Computed properties of MoIr2Co (Ama2)

The starting structure is a calculated one from the Open Quantum Materials Database.

The geometry is from r2SCAN (VASP, 450 eV cutoff) under symmetry constraints. Single-point runs followed with TM (VASP). Values from PBEsol (VASP) and the machine-learned potential PET-OMat-S follow a separate relaxation.

Computing times, on virtual CPUs of a shared Intel Xeon server
Method | k-points | One run
r2SCAN (VASP) | 9×8×8 | not given
r2SCAN (GPAW) | 9×8×8 | 9.5 min on 8 CPUs
PBEsol (VASP) | 9×8×8 | not given
TM (VASP) | 9×8×8 | not given
PET-OMat-S | n/a | under 1 s on 1 CPU
PBEsol+DMFT (w2dynamics) | 8×8×8 | not given
One run is the wall time to compute the 8-atom cell from scratch, at fixed geometry with those k-points, plus any analysis of its bands, orbitals and charges, which differs between methods. DMFT's k-points and times are for primitive cells, which can have fewer atoms, and one run covers its bands and all the iterations of its loop.

r2SCAN tends to overstate a metal's moments. TM is Tao and Mo's meta-GGA, which comes from an expansion of the density matrix. The density of states is a broadened average over interpolated bands, and can be 20% or more from the value at the Fermi level itself. Bulk MoIr2Co was computed with parallel spins. At its relaxed geometry under PBEsol, one antiparallel start ends within 15 meV per magnetic atom, so the true order is left open. That test may not hold for r2SCAN, which finds much larger moments. The k-mesh alone can make changes of about 3% in the density of states, so its trend here is hardly resolved.

The crystal is orthorhombic (Ama2). Its primitive cell in POSCAR format:
MoIr2Co
1.0
4.3332 0 0
0 -4.708 -2.6894
0 4.708 -2.6894
Co Mo Ir
2 2 4
Direct
0.75 0.158 0.3193
0.25 0.3193 0.158
0.75 0.1643 0.8339
0.25 0.8339 0.1643
0.75 0.6481 0.3183
0.25 0.3183 0.6481
0.75 0.6615 0.8226
0.25 0.8226 0.6615

Property | Method and value
Formation energy (eV/atom) | r2SCAN gives −0.227, PBEsol gives −0.256, PET-OMat-S gives −0.250
Spin moment per atom (μB) | r2SCAN gives 0.34, PBEsol gives 0.00, TM gives 0.25
Volume per atom (Å³) | r2SCAN gives 13.72, PBEsol gives 13.33, PET-OMat-S gives 13.76
Bulk modulus (GPa) | PET-OMat-S gives 281
Density of states at E_F (states/eV per atom) | r2SCAN gives 0.53, PBEsol gives 0.78, TM gives 0.63

It has no band gap in r2SCAN, and the states at the Fermi level are mainly Ir d, Co d and Mo d. Dynamical mean-field theory (PBEsol+DMFT in w2dynamics; U = 7.3 eV and J = 0.88 eV on Co d; U = 3.2 eV and J = 0.53 eV on Mo d) describes the paramagnet at 600 K. Such results depend on U and J. The paramagnet is a Fermi liquid. It has a mass enhancement of 1.4 and no large unscreened d moment.

At 0 K, PET-OMat-S finds no imaginary vibration in a supercell of 64 atoms.